Rb2Ni2O3F2 (C2/m)

The starting structure is that of K2Al2O3F2 (C2/m), with Al replaced by Ni, and K replaced by Rb.

VASP relaxed the atoms and the lattice in PBE+U, with PBE PAW potentials (O, F, Ni_pv, Rb_sv), a 520 eV cutoff, Gaussian smearing of 0.05 eV, U = 6.2 eV on Ni d and 3×3×4 k-points along the computed cell's own vectors. r2SCAN was run once at that geometry, with no U, from the same starting spins. The spins are collinear and spin–orbit coupling is left out, so no moment has an orbital part. An atom's moment is the part within a sphere round it, so the atoms' moments needn't add up to the cell's. In a test, such moments on V to Ni lay typically 0.2 to 0.4 μB from measured ordered moments. In a test, a search of spin orders like the one below ended with antiparallel spins for three in four known antiferromagnets, and with parallel ones for seven in eight ferromagnets.

Computing times, on virtual CPUs of a shared server
Method | k-points | Work | Runs | Total CPU time
PBE+U (VASP) | 3×3×4 | 1 cell of 18 atoms, relaxed | 18 | 11 h
r2SCAN (VASP) | 3×3×4 | 1 cell of 18 atoms, fixed geometry | 1 | 79 min
A total includes any relaxation, mostly from another method's geometry, and further runs for band edges, spin states, other properties or references, whose cells and meshes can differ.

The PBE+U formation energy is against the pure elements, each relaxed by the same method but with no U on Ni. It includes the fitted corrections of Wang et al. (2021) that the Materials Project uses: −0.687 eV for each O, −0.462 eV for each F and −2.541 eV for each Ni. In a test on known compounds, such values lay typically 0.05 eV per atom from measured enthalpies, and over 0.18 in one case of ten. It doesn't show whether the crystal is stable against other compounds.

The crystal is monoclinic (C2/m). Its 18-atom cell in JSON:
{"lattice_angstrom": [[5.8348, -4.2391, -0.0338], [5.8348, 4.2391, -0.0338], [-0.1724, 0.0, 6.71]], "species": ["O", "O", "O", "O", "O", "O", "F", "F", "F", "F", "Ni", "Ni", "Ni", "Ni", "Rb", "Rb", "Rb", "Rb"], "fractional": [[0.5, 0.0, 0.0], [0.8735, 0.8735, 0.7528], [0.2632, 0.7368, 0.0], [0.0, 0.5, 0.0], [0.7368, 0.2632, 0.0], [0.1265, 0.1265, 0.2472], [0.444, 0.813, 0.3801], [0.187, 0.556, 0.6199], [0.813, 0.444, 0.3801], [0.556, 0.187, 0.6199], [0.324, 0.9283, 0.1389], [0.0717, 0.676, 0.8611], [0.9283, 0.324, 0.1389], [0.676, 0.0717, 0.8611], [0.8348, 0.8348, 0.3422], [0.5914, 0.5914, 0.729], [0.4086, 0.4086, 0.271], [0.1652, 0.1652, 0.6578]]}

Spin moments in μB, in the same order of atoms:
PBE+U: 0.00 −0.40 0.00 0.00 0.00 0.40 0.08 −0.08 0.08 −0.08 2.03 −2.03 2.03 −2.03 0.00 0.00 0.00 0.00
r2SCAN: 0.00 −0.46 0.00 0.00 0.00 0.46 0.10 −0.10 0.10 −0.10 1.81 −1.81 1.81 −1.81 0.00 0.00 0.00 0.00

Property | Method and value
Net spin moment of the 18-atom cell | PBE+U gives 0.00 μB, r2SCAN gives 0.00 μB
Formation energy | PBE+U gives −1.666 eV/atom
Volume | PBE+U gives 18.44 Å³ per atom

In PBE+U the state given has antiparallel spins that cancel, and a gap at the computed k-points. Its spins started with sizes of 3 μB on Ni. The crystal was first relaxed from a start with parallel spins, and two other patterns of signs were then tried at that geometry. The lower lay 148 meV per atom of Ni below the first state, so it was relaxed in its turn and is the one given. The first had parallel spins, with a net moment of 12.00 μB for this cell. An order that wasn't tried may lie lower. The relaxation kept the symmetry of the atoms and their starting spins. Any distortions of under 0.02 Å were then averaged out.